YSc3AlN5 (Cm)

YSc3AlN5 was modelled from YSc3InN5 (Cm; itself made from ScN by substitution) by replacing In by Al.

VASP relaxed the cell in PBEsol, with PBE PAW potentials (N, Al, Sc_sv, Y_sv), a 520 eV cutoff, Gaussian smearing of 0.02 eV. A copy was also relaxed with the machine-learned potential PET-OMat-S.

Computing times, on virtual CPUs of a shared server
Method | k-points | One run
PBEsol (VASP) | 7×7×7 | 3.6 min on 2 CPUs
PET-OMat-S | n/a | under 1 s on 1 CPU
One run is the wall time to compute the 10-atom cell from scratch, at fixed geometry with those k-points, plus any analysis of its bands, orbitals and charges, which differs between methods.

Monoclinic, Cm (No. 8), with a = 10.515 Å, b = 3.177 Å, c = 7.781 Å, β = 119.3°
N 2a (0.1944, 0, 0.306), 2a (0.0006, 0, 0.486), 2a (0.8030, 0, 0.687), 2a (0.5967, 0, 0.909), 2a (0.4086, 0, 0.118)
Sc 2a (0.0040, 0, 0.010), 2a (0.8010, 0, 0.207), 2a (0.3963, 0, 0.592)
Y 2a (0.2005, 0, 0.796)
Al 2a (0.5948, 0, 0.390)

Y has 6 N at 2.30 to 2.38 Å; Sc has 6 N at 2.16 to 2.36 Å; Al has 6 N at 2.07 to 2.27 Å.

Band gap (eV): PBEsol gives 0.14
Formation energy (eV/atom): PBEsol gives −1.785, PET-OMat-S gives −1.674
Volume per atom (Å³): PBEsol gives 11.33, PET-OMat-S gives 11.66
Bulk modulus (GPa): PET-OMat-S gives 183

At 0 K, PET-OMat-S finds no imaginary vibration in a supercell of 80 atoms.